Relaxed structures: Co3Ni2

Films of Co3Ni2 with (11-20) faces were cut to different thicknesses. Each has the bulk's composition, and bare surfaces. Indices refer to the conventional cell of the ordered crystal (R-3m). On the cubic axes of the simpler crystal in which Co and Ni aren't told apart, (11-20) is of the type {110}. The in-plane lattice was held at the bulk's, and all atoms relaxed.

The (11-20) surface of Co3Ni2 (R-3m), 3.7 Å film, spin-polarized, relaxed in PBEsol:
15
Lattice="10.123 0 0 -0.5917 4.1974 0 0 0 15.4468" pbc="T T F"
Co 8.049 0.407 6.604
Ni 3.854 1.271 6.577
Co -0.296 2.099 6.603
Ni 5.678 2.927 6.577
Co 1.482 3.791 6.604
Co 0 0 7.723
Ni 5.961 0.822 7.723
Co 1.789 1.713 7.723
Co 7.743 2.484 7.723
Ni 3.57 3.376 7.723
Co 8.049 0.407 8.843
Co -0.296 2.099 8.844
Co 1.482 3.791 8.843
Ni 3.854 1.271 8.87
Ni 5.678 2.927 8.87

The (11-20) surface of Co3Ni2 (R-3m), 3.7 Å film, spin-polarized, relaxed in r2SCAN:
15
Lattice="10.2215 0.0037 0 -0.5959 4.2273 0 0 0 15.4468" pbc="T T F"
Co 8.133 0.388 6.612
Ni 3.894 1.28 6.582
Co -0.298 2.114 6.624
Ni 5.731 2.951 6.582
Co 1.493 3.843 6.612
Co 0 0 7.723
Ni 6.001 0.813 7.723
Co 1.848 1.776 7.723
Co 7.778 2.455 7.723
Ni 3.625 3.418 7.723
Co 8.133 0.388 8.835
Co -0.298 2.114 8.822
Co 1.493 3.843 8.835
Ni 3.894 1.28 8.865
Ni 5.731 2.951 8.865

The (11-20) surface of Co3Ni2 (R-3m), 4.9 Å film, spin-polarized, relaxed in PBEsol:
20
Lattice="10.123 0 0 -0.5917 4.1974 0 0 0 16.6701" pbc="T T F"
Co 8.041 0.435 6.636
Ni 3.854 1.244 6.59
Co -0.296 2.099 6.628
Ni 5.677 2.953 6.59
Co 1.491 3.762 6.636
Co 0 0 7.675
Ni 5.953 0.839 7.67
Co 1.787 1.667 7.668
Co 7.745 2.53 7.668
Ni 3.578 3.358 7.67
Co 8.04 0.432 9.002
Ni 3.874 1.26 9.001
Co -0.296 2.099 8.995
Ni 5.658 2.938 9.001
Co 1.491 3.766 9.002
Co 0 0 10.042
Co 1.786 1.664 10.034
Co 7.745 2.534 10.034
Ni 5.973 0.854 10.08
Ni 3.558 3.343 10.08

The (11-20) surface of Co3Ni2 (R-3m), 4.9 Å film, spin-polarized, relaxed in r2SCAN:
20
Lattice="10.2215 0.0037 0 -0.5959 4.2273 0 0 0 16.6701" pbc="T T F"
Co 8.108 0.437 6.644
Ni 3.899 1.25 6.58
Co -0.298 2.114 6.635
Ni 5.726 2.981 6.58
Co 1.517 3.794 6.644
Ni 5.997 0.849 7.646
Ni 3.629 3.382 7.646
Co 0 0 7.686
Co 1.806 1.685 7.658
Co 7.82 2.546 7.658
Co 8.118 0.433 9.012
Ni 3.927 1.268 9.024
Co -0.298 2.114 8.984
Ni 5.699 2.963 9.024
Co 1.508 3.798 9.012
Co 0 0 10.036
Co 1.815 1.681 10.026
Co 7.81 2.55 10.026
Ni 6.024 0.867 10.09
Ni 3.601 3.364 10.09

The (11-20) surface of Co3Ni2 (R-3m), 6.1 Å film, spin-polarized, relaxed in PBEsol:
25
Lattice="10.123 0 0 -0.5917 4.1974 0 0 0 17.8935" pbc="T T F"
Co 8.048 0.425 6.613
Ni 3.854 1.258 6.589
Co -0.296 2.099 6.607
Ni 5.677 2.94 6.589
Co 1.483 3.772 6.613
Co 0 0 7.685
Ni 5.96 0.838 7.679
Co 1.779 1.682 7.68
Co 7.753 2.515 7.68
Ni 3.572 3.36 7.679
Co 8.042 0.436 8.947
Ni 3.863 1.259 8.947
Co -0.296 2.099 8.947
Ni 5.668 2.939 8.947
Co 1.49 3.761 8.947
Co 0 0 10.208
Ni 5.96 0.838 10.215
Co 1.779 1.682 10.214
Co 7.753 2.515 10.214
Ni 3.572 3.36 10.215
Co 8.048 0.425 11.28
Ni 3.854 1.258 11.304
Co -0.296 2.099 11.286
Ni 5.677 2.94 11.304
Co 1.483 3.772 11.28

The (11-20) surface of Co3Ni2 (R-3m), 6.1 Å film, spin-polarized, relaxed in r2SCAN:
25
Lattice="10.2215 0.0037 0 -0.5959 4.2273 0 0 0 17.8935" pbc="T T F"
Co 8.125 0.434 6.614
Ni 3.902 1.266 6.587
Co -0.298 2.114 6.619
Ni 5.723 2.965 6.587
Co 1.5 3.797 6.614
Co 0 0 7.694
Ni 6.006 0.846 7.674
Co 1.819 1.693 7.666
Co 7.807 2.538 7.666
Ni 3.62 3.385 7.674
Co 8.12 0.459 8.947
Ni 3.903 1.264 8.947
Co -0.298 2.114 8.947
Ni 5.722 2.967 8.947
Co 1.506 3.772 8.947
Co 0 0 10.199
Ni 6.006 0.846 10.22
Co 1.819 1.693 10.228
Co 7.807 2.538 10.228
Ni 3.62 3.385 10.22
Co 8.125 0.434 11.28
Ni 3.902 1.266 11.306
Co -0.298 2.114 11.274
Ni 5.723 2.965 11.306
Co 1.5 3.797 11.28

The (11-20) surface of Co3Ni2 (R-3m), 7.3 Å film, spin-polarized, relaxed in PBEsol:
30
Lattice="10.123 0 0 -0.5917 4.1974 0 0 0 19.1169" pbc="T T F"
Co 8.042 0.426 6.626
Ni 3.865 1.254 6.588
Co -0.296 2.099 6.616
Ni 5.666 2.943 6.588
Co 1.489 3.771 6.626
Co 0 0 7.672
Ni 5.963 0.838 7.7
Co 1.784 1.684 7.662
Co 7.748 2.514 7.662
Ni 3.568 3.359 7.7
Co 8.052 0.428 8.96
Ni 3.86 1.261 8.95
Co -0.296 2.099 8.952
Ni 5.671 2.937 8.95
Co 1.479 3.769 8.96
Co 0 0 10.164
Ni 5.967 0.838 10.167
Co 1.775 1.671 10.157
Co 7.756 2.527 10.157
Ni 3.564 3.36 10.167
Ni 3.864 1.26 11.417
Co -0.296 2.099 11.445
Ni 5.667 2.937 11.417
Co 8.043 0.415 11.455
Co 1.488 3.782 11.455
Co 0 0 12.501
Ni 5.962 0.845 12.529
Co 1.785 1.673 12.491
Co 7.746 2.525 12.491
Ni 3.569 3.353 12.529

The (11-20) surface of Co3Ni2 (R-3m), 7.3 Å film, spin-polarized, relaxed in r2SCAN:
30
Lattice="10.2215 0.0037 0 -0.5959 4.2273 0 0 0 19.1169" pbc="T T F"
Co 8.12 0.435 6.623
Ni 3.913 1.261 6.586
Co -0.298 2.114 6.625
Ni 5.713 2.97 6.586
Co 1.506 3.796 6.623
Co 1.814 1.696 7.643
Co 7.811 2.535 7.643
Co 0 0 7.672
Ni 6.012 0.85 7.692
Ni 3.613 3.381 7.692
Ni 3.904 1.268 8.936
Ni 5.721 2.963 8.936
Co 8.123 0.451 8.963
Co -0.298 2.114 8.958
Co 1.503 3.78 8.963
Co 0 0 10.159
Ni 6.019 0.849 10.181
Co 1.801 1.666 10.154
Co 7.825 2.565 10.154
Ni 3.606 3.382 10.181
Ni 3.911 1.268 11.425
Co -0.298 2.114 11.445
Ni 5.714 2.963 11.425
Co 8.109 0.422 11.474
Co 1.516 3.809 11.474
Co 0 0 12.491
Ni 6.011 0.856 12.531
Co 1.804 1.683 12.494
Co 7.822 2.548 12.494
Ni 3.615 3.375 12.531
